Relaxed structures from a DFT study of interstitial K in InP (F-43m)

They can include metastable forms and reference structures, such as a clean host or a free molecule. Learned potentials proposed many of the starting structures, and made any amorphous part.

A periodic cell (In27KP27, charge +1), relaxed in r2SCAN+rVV10:
55
Lattice="-8.8286 0 8.8286 0 8.8286 8.8286 -8.8286 8.8286 0" pbc="T T T"
In -0.014 0.014 0.015
In -2.955 2.946 0.019
In -5.909 5.904 0.027
In -2.943 0.021 2.948
In -0.015 2.943 2.954
In -5.896 2.958 2.962
In -8.831 5.907 2.951
In -2.956 5.896 2.958
In -5.904 8.833 2.956
P -4.427 4.425 4.432
P -7.363 7.359 4.431
P -10.319 10.314 4.429
In -8.839 8.845 5.846
In -5.91 0.021 5.912
In -8.84 2.947 5.905
In -2.958 2.958 5.899
In -5.899 5.897 5.904
In -0.022 5.904 5.91
In -2.953 8.836 5.905
In -11.625 6.072 6.061
In -6.057 11.642 6.054
P -7.362 4.41 7.366
P -4.423 7.359 7.367
P -13.256 10.313 7.365
P -10.318 13.25 7.367
P -10.21 7.458 7.479
P -7.45 10.222 7.458
In -5.901 2.945 8.839
In -8.843 5.816 8.846
In -2.946 5.905 8.832
In -11.845 8.843 8.849
In -5.838 8.845 8.842
In -8.841 11.836 8.845
P -7.477 7.463 10.212
P -10.229 10.222 10.233
P -10.321 4.408 10.326
P -13.259 7.357 10.325
P -16.196 10.303 10.315
P -4.424 10.314 10.326
P -13.253 13.253 10.286
P -7.364 13.251 10.326
P -10.309 16.192 10.313
In -6.058 6.072 11.62
In -11.631 11.636 11.632
In -8.847 8.845 11.85
P -10.32 7.356 13.263
P -13.258 10.287 13.259
P -7.362 10.315 13.262
P -16.226 13.256 13.257
K -13.256 13.273 13.257
P -10.285 13.255 13.258
P -13.254 16.233 13.258
P -10.314 10.305 16.202
P -13.257 13.256 16.23
P -16.201 16.192 16.205

A periodic cell (In27KP27, charge -1), relaxed in r2SCAN+rVV10:
55
Lattice="-8.8286 0 8.8286 0 8.8286 8.8286 -8.8286 8.8286 0" pbc="T T T"
P -4.459 4.424 4.399
P -7.365 7.372 4.381
P -10.335 10.351 4.393
In -8.847 8.861 5.783
In -5.91 0.017 5.897
In -2.974 2.976 5.887
In -5.923 5.91 5.883
In -0.002 5.905 5.904
In -2.96 8.83 5.889
In -11.497 6.013 6.191
In -5.975 11.535 6.163
P -7.38 4.412 7.348
P -4.438 7.357 7.359
P -13.294 10.353 7.357
P -10.344 13.279 7.354
P -10.153 7.584 7.512
P -7.541 10.172 7.468
In -8.85 0.053 8.843
In -8.869 5.845 8.82
In -5.905 8.817 8.834
In -11.882 8.86 8.825
In -8.873 11.821 8.804
In -5.894 3.011 8.868
In -2.972 5.917 8.853
In -2.989 11.769 8.851
In -5.92 14.71 8.857
P -10.218 10.186 10.149
P -7.449 7.389 10.249
P -10.326 4.403 10.314
P -13.281 7.364 10.306
P -16.192 10.337 10.323
P -4.452 10.278 10.312
P -7.393 13.23 10.287
P -13.219 13.256 10.344
P -10.312 16.216 10.311
In -6.021 6.065 11.706
In -11.553 11.587 11.652
In -8.824 14.719 11.748
In -8.809 3.007 11.808
In -11.794 5.904 11.764
In -8.865 8.826 11.784
In -2.977 8.839 11.792
In -14.702 8.869 11.786
In -5.931 11.766 11.76
P -7.384 10.284 13.239
P -10.265 13.274 13.22
P -10.316 7.346 13.253
P -13.234 10.298 13.253
P -16.165 13.228 13.335
K -13.187 13.253 13.335
P -13.202 16.211 13.331
In -8.854 11.782 14.689
P -10.325 10.318 16.188
P -16.206 16.211 16.219
P -13.272 13.259 16.255

A periodic cell (In27KP27, atomic moments summing to 0.6 μB), relaxed in r2SCAN+rVV10:
55
Lattice="-8.8286 0 8.8286 0 8.8286 8.8286 -8.8286 8.8286 0" pbc="T T T"
In -5.903 5.902 0.027
In -2.951 0.017 2.952
In -5.901 2.955 2.955
In -0.005 2.96 2.964
In -8.831 5.902 2.955
In -2.953 5.902 2.952
In -5.893 8.838 2.967
P -4.428 4.425 4.429
P -7.366 7.361 4.427
P -10.318 10.316 4.424
In -8.839 8.845 5.85
In -5.904 0.019 5.904
In -2.954 2.958 5.901
In -5.904 5.901 5.904
In -0.018 5.907 5.903
In -2.967 8.845 5.891
In -11.605 6.053 6.083
In -6.056 11.593 6.082
P -7.367 4.409 7.366
P -4.423 7.361 7.368
P -13.262 10.318 7.367
P -10.32 13.262 7.366
P -10.209 7.479 7.48
P -7.498 10.207 7.488
In -8.843 0.03 8.841
In -8.848 5.835 8.841
In -2.953 5.906 8.84
In -11.84 8.846 8.848
In -5.856 8.846 8.836
In -8.843 11.843 8.846
In -2.97 11.787 8.834
In -5.893 2.962 8.851
P -7.466 7.454 10.219
P -10.2 10.207 10.191
P -10.32 4.407 10.32
P -13.262 7.362 10.322
P -16.192 10.31 10.321
P -4.424 10.31 10.32
P -13.235 13.249 10.302
P -7.364 13.257 10.323
P -10.305 16.2 10.312
In -6.056 6.06 11.628
In -11.608 11.59 11.633
In -8.849 8.847 11.83
P -10.293 13.258 13.239
P -10.318 7.363 13.262
P -13.262 10.293 13.256
P -7.367 10.312 13.261
P -16.214 13.25 13.278
K -13.248 13.25 13.268
P -13.247 16.221 13.267
In -8.853 11.789 14.716
P -10.32 10.311 16.194
P -13.275 13.259 16.224
P -16.201 16.201 16.207

A periodic cell (In64KP64, charge +1), relaxed in r2SCAN+rVV10:
129
Lattice="-11.7714 0 11.7714 0 11.7714 11.7714 -11.7714 11.7714 0" pbc="T T T"
In -0.001 -0.001 0.001
In -2.942 2.939 0.001
In -5.881 5.877 0.009
In -8.836 8.832 0.012
In -2.941 0 2.941
In -5.876 2.94 2.944
In -0.001 2.938 2.941
In -8.827 5.883 2.946
In -2.944 5.871 2.945
In -11.771 8.836 2.943
In -5.886 8.823 2.946
In -8.838 11.766 2.943
P -4.417 4.412 4.418
P -7.356 7.352 4.415
P -10.297 10.292 4.418
P -13.241 13.239 4.413
In -5.877 0.008 5.877
In -8.828 2.943 5.886
In -2.944 2.939 5.876
In -11.769 5.883 5.888
In -5.887 5.882 5.888
In -0.009 5.875 5.88
In -14.703 8.833 5.88
In -8.827 8.822 5.888
In -2.945 8.823 5.885
In -11.771 11.766 5.876
In -5.887 11.766 5.888
In -8.834 14.702 5.881
P -7.357 4.409 7.358
P -10.3 7.352 7.359
P -4.414 7.352 7.356
P -13.234 10.296 7.355
P -7.357 10.295 7.358
P -16.185 13.246 7.354
P -10.3 13.23 7.352
P -13.251 16.181 7.352
In -8.837 0.008 8.837
In -11.771 2.94 8.839
In -5.886 2.942 8.829
In -14.706 5.876 8.834
In -8.827 5.882 8.827
In -2.946 5.882 8.827
In -11.769 8.823 8.829
In -5.887 8.822 8.827
In -0.011 8.833 8.835
In -14.676 11.806 8.799
In -8.827 11.766 8.828
In -2.943 11.767 8.838
In -11.808 14.674 8.798
In -5.881 14.703 8.833
In -17.486 9.002 8.999
In -9.004 17.487 9.001
P -10.297 4.411 10.297
P -13.236 7.347 10.3
P -7.358 7.352 10.3
P -10.295 10.291 10.295
P -4.417 10.292 10.297
P -19.131 13.246 10.3
P -13.24 13.239 10.312
P -7.351 13.232 10.3
P -16.189 16.186 10.297
P -13.252 19.129 10.299
P -16.07 10.413 10.417
P -10.418 16.068 10.418
In -8.838 2.939 11.77
In -11.77 5.871 11.77
In -5.887 5.883 11.77
In -14.678 8.793 11.809
In -8.828 8.824 11.769
In -2.943 8.836 11.771
In -17.687 11.806 11.811
In -11.763 11.757 11.763
In -5.875 11.767 11.77
In -14.723 14.717 11.763
In -8.797 14.674 11.808
In -11.812 17.686 11.812
P -13.243 4.409 13.243
P -16.186 7.347 13.25
P -10.3 7.348 13.236
P -13.243 10.306 13.243
P -7.354 10.297 13.234
P -22.072 13.239 13.244
P -16.173 13.239 13.245
P -10.312 13.239 13.24
P -4.413 13.239 13.242
P -19.134 16.181 13.236
P -13.243 16.166 13.243
P -16.186 19.13 13.235
P -13.242 22.071 13.243
P -19.132 10.295 13.251
P -7.351 16.181 13.251
P -10.3 19.129 13.252
In -8.834 5.876 14.704
In -11.808 8.793 14.678
In -5.879 8.834 14.703
In -14.723 11.757 14.723
In -8.798 11.807 14.676
In -17.688 14.673 14.678
In -11.763 14.717 14.723
In -14.674 17.686 14.674
P -10.417 10.414 16.07
P -16.067 16.067 16.067
P -13.249 7.347 16.186
P -16.191 10.291 16.191
P -19.135 13.231 16.186
P -13.246 13.239 16.173
P -7.354 13.247 16.186
P -22.072 16.179 16.184
P -10.297 16.186 16.189
P -19.127 19.126 16.158
P -13.234 19.13 16.187
P -16.182 22.069 16.183
In -8.999 9.002 17.484
In -17.484 17.484 17.483
In -11.811 11.807 17.688
In -14.678 14.674 17.689
P -13.251 10.295 19.132
P -16.186 13.231 19.135
P -10.3 13.247 19.132
P -19.13 16.161 19.129
P -13.235 16.182 19.134
P -22.098 19.127 19.128
K -19.128 19.131 19.128
P -16.159 19.126 19.128
P -19.128 22.1 19.128
P -13.243 13.239 22.073
P -16.185 16.18 22.073
P -19.129 19.127 22.098
P -22.074 22.069 22.074

A periodic cell (In27KP27, charge +1), relaxed in r2SCAN+rVV10:
55
Lattice="-8.8286 0 8.8286 0 8.8286 8.8286 -8.8286 8.8286 0" pbc="T T T"
In -2.925 2.924 0.014
In -5.871 5.878 0.006
In -11.76 8.819 2.945
In -5.87 2.925 2.953
In -2.922 5.877 2.958
P -7.256 7.414 4.346
P -4.369 4.37 4.407
P -10.302 10.304 4.401
K -8.81 5.873 5.891
In -5.733 5.87 5.898
In -14.703 8.808 5.906
In -2.92 8.8 5.889
In -8.808 8.95 5.895
In -11.749 11.757 5.906
In -8.809 14.695 5.896
P -7.258 4.311 7.448
P -10.357 7.414 7.448
P -4.367 7.353 7.396
P -13.225 10.277 7.358
P -7.313 10.303 7.392
P -10.277 13.219 7.365
In -17.625 8.807 8.834
In -5.862 8.813 8.848
In -8.821 11.755 8.836
In -11.749 14.678 8.836
In -11.806 8.863 8.891
In -14.643 11.698 8.89
In -8.807 5.87 8.97
P -10.299 4.375 10.338
P -13.22 7.325 10.308
P -7.316 7.355 10.342
P -16.171 10.275 10.312
P -10.272 10.275 10.312
P -4.398 10.285 10.312
P -13.223 13.224 10.314
P -7.321 13.202 10.284
P -10.305 16.186 10.281
In -8.815 14.7 11.646
In -14.637 8.86 11.729
In -11.806 11.692 11.732
In -8.821 8.806 11.788
In -17.626 11.758 11.783
In -14.7 14.681 11.787
P -7.322 10.251 13.236
P -10.365 13.138 13.173
P -13.253 16.188 13.229
P -10.279 7.329 13.257
P -13.222 10.273 13.267
P -16.167 13.219 13.258
In -8.816 11.625 14.726
In -14.696 11.758 14.717
In -11.887 14.703 14.722
P -10.302 10.247 16.218
P -13.246 13.203 16.217
P -16.168 16.159 16.195

A periodic cell (In27KP27, charge +1), relaxed in HSE06:
55
Lattice="-8.8286 0 8.8286 0 8.8286 8.8286 -8.8286 8.8286 0" pbc="T T T"
In -0.014 0.013 0.015
In -2.956 2.951 0.01
In -5.903 5.901 0.017
In -2.95 0.014 2.954
In -5.897 2.958 2.963
In -0.008 2.95 2.957
In -8.841 5.9 2.955
In -2.957 5.897 2.96
In -5.9 8.842 2.959
P -4.427 4.424 4.432
P -7.361 7.356 4.42
P -10.319 10.317 4.421
In -8.839 8.843 5.839
In -5.904 0.013 5.906
In -8.847 2.953 5.902
In -2.958 2.958 5.898
In -5.899 5.897 5.901
In -0.013 5.901 5.905
In -2.957 8.844 5.903
In -11.621 6.074 6.066
In -6.061 11.632 6.062
P -7.359 4.406 7.364
P -4.415 7.355 7.366
P -13.265 10.317 7.364
P -10.32 13.26 7.363
P -10.204 7.467 7.484
P -7.464 10.213 7.47
In -5.899 2.95 8.848
In -8.842 5.817 8.844
In -2.949 5.901 8.843
In -11.851 8.842 8.847
In -5.832 8.844 8.842
In -8.843 11.844 8.846
P -7.48 7.471 10.204
P -10.218 10.21 10.223
P -10.323 4.405 10.327
P -13.266 7.355 10.327
P -16.197 10.305 10.317
P -4.416 10.318 10.326
P -13.255 13.254 10.302
P -7.36 13.26 10.326
P -10.311 16.194 10.317
In -6.064 6.074 11.619
In -11.625 11.63 11.624
In -8.844 8.842 11.854
P -10.322 7.357 13.271
P -13.255 10.301 13.259
P -7.361 10.317 13.271
P -16.21 13.253 13.259
K -13.257 13.267 13.257
P -10.302 13.254 13.259
P -13.255 16.213 13.259
P -10.314 10.306 16.201
P -13.256 13.254 16.215
P -16.198 16.193 16.202

A periodic cell (In27KP27, net moment 1 μB), relaxed in HSE06:
55
Lattice="-8.8286 0 8.8286 0 8.8286 8.8286 -8.8286 8.8286 0" pbc="T T T"
In -0.016 0.027 0.013
In -5.896 5.903 0.019
In -2.958 0.01 2.957
In -5.903 2.959 2.954
In -8.838 5.902 2.962
In -2.956 5.903 2.954
In -5.89 8.848 2.97
In -8.827 11.794 2.967
P -4.429 4.425 4.429
P -7.364 7.364 4.42
P -10.322 10.321 4.416
In -8.841 8.847 5.845
In -5.9 0.01 5.899
In -2.955 2.962 5.901
In -5.903 5.902 5.902
In -0.01 5.906 5.896
In -2.969 8.852 5.888
In -11.601 6.051 6.087
In -6.054 11.573 6.091
P -7.363 4.404 7.363
P -4.418 7.362 7.365
P -13.27 10.322 7.363
P -10.323 13.276 7.363
P -10.205 7.483 7.483
P -7.514 10.201 7.501
In -8.847 5.832 8.84
In -2.961 5.905 8.848
In -11.844 8.848 8.846
In -5.853 8.848 8.834
In -2.971 11.791 8.829
In -8.844 11.854 8.844
In -14.719 11.794 8.859
P -7.468 7.457 10.216
P -10.187 10.202 10.175
P -10.323 4.403 10.323
P -13.268 7.363 10.324
P -16.194 10.311 10.321
P -4.42 10.314 10.322
P -13.236 13.248 10.316
P -7.363 13.271 10.323
P -10.308 16.2 10.314
In -6.057 6.056 11.628
In -11.6 11.571 11.633
In -8.85 8.848 11.832
P -10.304 13.258 13.242
P -10.32 7.362 13.267
P -13.261 10.302 13.256
P -7.363 10.314 13.266
P -16.198 13.248 13.28
K -13.246 13.235 13.27
P -13.249 16.201 13.265
In -8.857 11.791 14.714
P -10.32 10.312 16.194
P -13.272 13.258 16.212
P -16.2 16.2 16.205

A periodic cell (In27KP27, charge -1), relaxed in HSE06:
55
Lattice="-8.8286 0 8.8286 0 8.8286 8.8286 -8.8286 8.8286 0" pbc="T T T"
P -4.455 4.425 4.402
P -7.366 7.372 4.383
P -10.337 10.348 4.388
In -8.849 8.862 5.79
In -2.972 2.974 5.888
In -5.921 5.91 5.884
In -2.967 8.843 5.885
In -11.488 5.999 6.199
In -5.985 11.526 6.17
P -7.376 4.409 7.35
P -4.43 7.357 7.359
P -13.298 10.349 7.354
P -10.342 13.287 7.352
P -10.157 7.584 7.512
P -7.554 10.169 7.482
In -8.848 0.047 8.841
In -8.87 5.848 8.819
In -5.895 8.828 8.831
In -11.877 8.861 8.826
In -8.872 11.83 8.812
In -2.99 11.78 8.835
In -5.891 3.008 8.871
In -2.977 5.91 8.86
In -5.915 14.711 8.852
P -10.207 10.18 10.144
P -7.452 7.404 10.241
P -10.328 4.402 10.315
P -13.285 7.367 10.309
P -16.194 10.336 10.321
P -4.439 10.289 10.314
P -7.389 13.245 10.292
P -10.314 16.215 10.309
P -13.225 13.252 10.355
In -6.022 6.068 11.696
In -11.549 11.571 11.653
In -8.808 3.006 11.806
In -11.795 5.906 11.765
In -8.862 8.83 11.795
In -2.981 8.83 11.794
In -14.704 8.871 11.791
In -5.929 11.771 11.759
In -8.831 14.719 11.756
P -10.277 13.268 13.213
P -10.32 7.349 13.261
P -13.242 10.308 13.252
P -7.378 10.292 13.251
P -16.155 13.229 13.32
K -13.188 13.244 13.338
P -13.204 16.192 13.323
In -8.824 5.9 14.721
In -5.902 8.834 14.717
In -8.861 11.792 14.689
P -10.323 10.318 16.188
P -13.284 13.258 16.242
P -16.205 16.209 16.211

A periodic cell (In27KP27, charge +1), relaxed in DD-RSH-CAM:
55
Lattice="-8.8286 0 8.8286 0 8.8286 8.8286 -8.8286 8.8286 0" pbc="T T T"
In -0.014 0.013 0.015
In -2.958 2.952 0.008
In -5.902 5.9 0.015
In -2.951 0.012 2.955
In -5.896 2.958 2.963
In -8.843 5.899 2.956
In -2.957 5.896 2.96
In -5.899 8.844 2.96
In -8.834 11.78 2.959
P -4.427 4.425 4.431
P -7.361 7.356 4.419
P -10.321 10.319 4.419
In -8.84 8.843 5.836
In -5.903 0.011 5.905
In -8.85 2.953 5.901
In -2.959 2.958 5.898
In -5.898 5.897 5.901
In -0.011 5.9 5.904
In -2.958 8.846 5.901
In -11.619 6.077 6.069
In -6.063 11.63 6.063
P -7.357 4.404 7.363
P -4.414 7.354 7.365
P -13.267 10.318 7.363
P -10.321 13.261 7.362
P -10.199 7.472 7.489
P -7.468 10.208 7.474
In -8.842 5.813 8.845
In -2.95 5.899 8.845
In -11.854 8.842 8.847
In -5.828 8.844 8.842
In -8.843 11.847 8.846
In -14.727 11.779 8.851
P -7.486 7.475 10.199
P -10.214 10.206 10.219
P -10.325 4.403 10.329
P -13.268 7.355 10.328
P -16.197 10.305 10.318
P -4.414 10.32 10.328
P -13.255 13.254 10.308
P -7.359 13.262 10.327
P -10.311 16.194 10.317
In -6.066 6.077 11.616
In -11.623 11.628 11.623
In -8.844 8.842 11.858
P -10.323 7.356 13.273
P -13.255 10.307 13.259
P -7.36 10.319 13.273
P -16.204 13.254 13.259
K -13.257 13.268 13.257
P -10.308 13.255 13.259
P -13.255 16.208 13.259
P -10.314 10.307 16.2
P -13.256 13.255 16.208
P -16.198 16.193 16.202

A periodic cell (In27KP27, net moment 1 μB), relaxed in DD-RSH-CAM:
55
Lattice="-8.8286 0 8.8286 0 8.8286 8.8286 -8.8286 8.8286 0" pbc="T T T"
In -0.016 0.028 0.012
In -5.896 5.902 0.016
In -2.958 0.007 2.958
In -5.902 2.959 2.955
In -8.841 5.901 2.962
In -2.956 5.901 2.954
In -5.889 8.849 2.97
P -4.429 4.426 4.429
P -7.363 7.362 4.418
P -10.323 10.322 4.414
In -8.841 8.847 5.841
In -5.899 0.007 5.898
In -2.955 2.962 5.901
In -5.903 5.901 5.901
In -0.007 5.904 5.896
In -2.969 8.852 5.888
In -11.599 6.053 6.089
In -6.055 11.574 6.09
P -7.362 4.401 7.362
P -4.416 7.36 7.364
P -13.272 10.323 7.362
P -10.324 13.277 7.362
P -10.2 7.486 7.488
P -7.513 10.199 7.501
In -8.847 5.827 8.839
In -11.848 8.848 8.846
In -5.849 8.847 8.835
In -2.973 11.791 8.828
In -8.844 11.857 8.844
In -2.961 5.904 8.85
In -14.718 11.795 8.861
P -7.474 7.461 10.211
P -10.187 10.2 10.175
P -10.324 4.401 10.325
P -13.269 7.362 10.325
P -16.194 10.312 10.321
P -4.418 10.315 10.324
P -13.236 13.248 10.322
P -7.362 13.272 10.324
P -10.308 16.2 10.314
In -6.06 6.059 11.625
In -11.6 11.573 11.632
In -8.849 8.847 11.836
In -17.653 11.795 11.797
P -10.31 13.258 13.242
P -10.321 7.36 13.268
P -13.26 10.307 13.257
P -7.362 10.315 13.268
P -16.192 13.248 13.279
K -13.246 13.238 13.27
P -13.248 16.196 13.266
In -8.859 11.791 14.713
P -10.32 10.313 16.194
P -13.272 13.258 16.206
P -16.2 16.2 16.205

A periodic cell (In27KP27, charge -1), relaxed in DD-RSH-CAM:
55
Lattice="-8.8286 0 8.8286 0 8.8286 8.8286 -8.8286 8.8286 0" pbc="T T T"
P -4.455 4.425 4.402
P -7.364 7.37 4.381
P -10.339 10.351 4.384
In -8.849 8.863 5.784
In -2.972 2.975 5.887
In -5.919 5.909 5.885
In -2.967 8.842 5.886
In -11.488 6 6.199
In -5.984 11.527 6.17
P -7.374 4.407 7.349
P -4.429 7.355 7.359
P -13.301 10.352 7.353
P -10.344 13.29 7.35
P -10.155 7.585 7.513
P -7.553 10.168 7.481
In -8.848 0.048 8.841
In -8.873 5.84 8.817
In -5.892 8.827 8.83
In -11.884 8.861 8.825
In -8.874 11.834 8.809
In -2.989 11.778 8.836
In -5.915 14.712 8.849
In -5.89 3.01 8.874
In -2.978 5.909 8.863
P -10.208 10.18 10.144
P -7.458 7.404 10.236
P -10.33 4.398 10.318
P -13.287 7.365 10.311
P -16.194 10.337 10.321
P -4.439 10.288 10.317
P -7.389 13.246 10.292
P -10.315 16.216 10.309
P -13.225 13.253 10.363
In -6.024 6.071 11.696
In -11.55 11.573 11.652
In -8.805 3.008 11.808
In -11.794 5.905 11.766
In -8.863 8.829 11.798
In -2.982 8.827 11.795
In -14.703 8.874 11.791
In -5.929 11.772 11.76
In -8.834 14.72 11.755
P -10.282 13.269 13.216
P -10.32 7.347 13.262
P -13.24 10.314 13.254
P -7.377 10.292 13.251
P -16.147 13.229 13.323
K -13.189 13.245 13.336
P -13.201 16.185 13.327
In -8.821 5.9 14.721
In -5.901 8.832 14.717
In -8.861 11.791 14.69
P -10.323 10.318 16.187
P -13.279 13.258 16.238
P -16.205 16.21 16.211
